Relaxed structures from a DFT study of InGaZnO4 (R3m) with Ge on 25% of the In sites (3.1×10²¹ cm⁻³); crystal with Ga and Zn in separate layers, periodic array of neutral dopants, at the undoped r2SCAN lattice

They can include metastable forms, forms that only their symmetry keeps from distorting, and reference structures, such as a clean host or a free molecule. Many lattices were held, and may come from another functional.

A doped cell (Ga4GeIn3Zn4O16), relaxed in r2SCAN on the undoped crystal's lattice:
{"group": "R3m", "cell": {"a": 6.621, "c": 25.765}, "sites": [["Ga", "3a", 0, 0, 0.567], ["Ga", "9b", 0.0025, 0.5013, 0.5693], ["Ge", "3a", 0, 0, 0.7847], ["In", "9b", 0.0014, 0.5007, 0.7853], ["O", "3a", 0, 0, 0.0788], ["O", "3a", 0, 0, 0.49], ["O", "3a", 0, 0, 0.6425], ["O", "3a", 0, 0, 0.9086], ["O", "9b", 0.0038, 0.5019, 0.8981], ["O", "9b", 0.0367, 0.5183, 0.4914], ["O", "9b", 0.1699, 0.3398, 0.9799], ["O", "9b", 0.1844, 0.3687, 0.4125], ["Zn", "3a", 0, 0, 0.0001], ["Zn", "9b", 0.1692, 0.3385, 0.3354]]}
